Relaxed structures: CuGaS2

Biaxial strain was applied to CuGaS2 in the (100) plane. Positive strain is tensile. The atoms and the rest of the lattice relaxed, so that the only stress is the imposed one.

CuGaS2 (I-42d), -1.2% biaxial strain in the (100) plane, relaxed in r2SCAN (VASP):
{"group": "I2_12_12_1", "cell": {"a": 5.256, "b": 5.396, "c": 10.384}, "sites": [["Cu", "4c", 0, 0.25, 0.6242], ["Ga", "4c", 0, 0.25, 0.1255], ["S", "4a", 0.2488, 0, 0.75], ["S", "4b", 0.25, 0.499, 0]]}

CuGaS2 (I-42d), -1.2% biaxial strain in the (100) plane, relaxed in PBEsol (GPAW):
{"group": "I2_12_12_1", "cell": {"a": 5.247, "b": 5.389, "c": 10.424}, "sites": [["Cu", "4c", 0, 0.25, 0.6244], ["Ga", "4c", 0, 0.25, 0.1255], ["S", "4a", 0.2425, 0, 0.75], ["S", "4b", 0.25, 0.4948, 0.5]]}

CuGaS2 (I-42d), +1.2% biaxial strain in the (100) plane, relaxed in r2SCAN (VASP):
{"group": "I2_12_12_1", "cell": {"a": 5.245, "b": 5.384, "c": 10.636}, "sites": [["Cu", "4c", 0, 0.25, 0.6243], ["Ga", "4c", 0, 0.25, 0.1255], ["S", "4a", 0.2491, 0.5, 0.75], ["S", "4b", 0.25, 0.0012, 0]]}

CuGaS2 (I-42d), +1.2% biaxial strain in the (100) plane, relaxed in PBEsol (GPAW):
{"group": "I2_12_12_1", "cell": {"a": 5.23, "b": 5.374, "c": 10.677}, "sites": [["Cu", "4c", 0, 0.25, 0.6245], ["Ga", "4c", 0, 0.25, 0.1254], ["S", "4a", 0.2427, 0.5, 0.75], ["S", "4b", 0.25, 0.0052, 0.5]]}

CuGaS2 (I-42d), +2.4% biaxial strain in the (100) plane, relaxed in r2SCAN (VASP):
{"group": "I2_12_12_1", "cell": {"a": 5.169, "b": 5.448, "c": 10.762}, "sites": [["Cu", "4c", 0, 0.25, 0.6237], ["Ga", "4c", 0, 0.25, 0.126], ["S", "4a", 0.2482, 0.5, 0.75], ["S", "4b", 0.25, 0.0024, 0]]}

CuGaS2 (I-42d), +2.4% biaxial strain in the (100) plane, relaxed in PBEsol (GPAW):
{"group": "I2_12_12_1", "cell": {"a": 5.151, "b": 5.438, "c": 10.804}, "sites": [["Cu", "4c", 0, 0.25, 0.624], ["Ga", "4c", 0, 0.25, 0.1258], ["S", "4a", 0.2418, 0.5, 0.75], ["S", "4b", 0.25, 0.0042, 0.5]]}

CuGaS2 (I-42d), +2.4% biaxial strain in the (100) plane, other dimensions held, relaxed in r2SCAN (VASP):
{"group": "I2_12_12_1", "cell": {"a": 5.32, "b": 5.448, "c": 10.762}, "sites": [["Cu", "4c", 0, 0.25, 0.6244], ["Ga", "4c", 0, 0.25, 0.1255], ["S", "4a", 0.2492, 0.5, 0.25], ["S", "4b", 0.25, 0.0028, 0]]}

CuGaS2 (I-42d), +2.4% biaxial strain in the (100) plane, other dimensions held, relaxed in PBEsol (GPAW):
{"group": "I2_12_12_1", "cell": {"a": 5.31, "b": 5.438, "c": 10.804}, "sites": [["Cu", "4c", 0, 0.25, 0.6246], ["Ga", "4c", 0, 0.25, 0.1254], ["S", "4a", 0.2442, 0.5, 0.75], ["S", "4b", 0.25, 0.004, 0.5]]}
